Relaxed structures: Bi2Te2Se

Sheets with different numbers of (0001) layers were taken from layered Bi2Te2Se, stacked as in the bulk. Indices refer to the conventional cell of the ordered crystal (R-3m). Each sheet stands free in vacuum, and its atoms and in-plane lattice relaxed.

A sheet of Bi2Te2Se (R-3m), 2 layers, relaxed in PBE+D3(BJ) (VASP):
10
Lattice="4.283 0 0 -2.1415 3.7092 0 0 0 30.0944" pbc="T T F"
Te 0 2.473 6.442
Bi 2.142 1.236 8.217
Se 0 0 10.066
Bi 0 2.473 11.905
Te 2.142 1.236 13.691
Te 0 0 16.404
Bi 0 2.473 18.189
Se 2.142 1.236 20.028
Bi 0 0 21.878
Te 0 2.473 23.653
